Crystal record: MnPtCo6 (Fm-3m)

This crystal was modelled from MnPtNi6 (Fm-3m; itself made from MnNi3 by substitution) by replacing Ni by Co.

GPAW relaxed the cell in PBEsol, with GPAW's PBE PAW data sets, plane waves to 650 eV, Gaussian smearing of 0.1 eV. That geometry also served for r2SCAN+rVV10 (VASP). A copy was also relaxed with the machine-learned potential MACE-MPA-0.

Computing times, on virtual CPUs of a shared server
Method | k-points | One run
PBEsol (GPAW) | 8×8×8 | 1.8 min on 6 CPUs
r2SCAN+rVV10 (VASP) | 8×8×8 | not given
MACE-MPA-0 | n/a | under 1 s on 1 CPU
One run is the wall time to compute the 8-atom cell from scratch, at fixed geometry with those k-points, plus any analysis of its bands, orbitals and charges, which differs between methods.

The density of states is a broadened average over interpolated bands, and can be 20% or more from the value at the Fermi level itself. The formation energy's elemental references include antiferromagnetic fcc Mn. Bulk MnPtCo6 was computed with parallel spins. At its relaxed geometry under PBEsol, one antiparallel start ends about 60 meV per magnetic atom higher, and no other order was tried.

data_MnPtCo6
_symmetry_space_group_name_H-M 'Fm-3m'
_symmetry_Int_Tables_number 225
_cell_length_a 7.127
_cell_length_b 7.127
_cell_length_c 7.127
_cell_angle_alpha 90
_cell_angle_beta 90
_cell_angle_gamma 90
loop_
_atom_site_label
_atom_site_fract_x
_atom_site_fract_y
_atom_site_fract_z
Mn1 0 0 0
Co1 0 0.25 0.25
Pt1 0 0 0.5

At 0 K, MACE-MPA-0 finds no imaginary vibration in a supercell of 64 atoms. In PBEsol it is unstable against its elements.

Property | PBEsol | MACE-MPA-0 | r2SCAN+rVV10
Formation energy (eV/atom) | 0.052 | −0.007 | n/a
Spin moment per atom (μB) | 1.53 | n/a | 1.89
Volume per atom (Å³) | 11.31 | 11.85 | n/a
Bulk modulus (GPa) | n/a | 170 | n/a
Density of states within 0.4 eV of E_F (states/eV per atom) | 1.39 | n/a | 0.62

It has no band gap in PBEsol, and the states at the Fermi level are mainly Co d.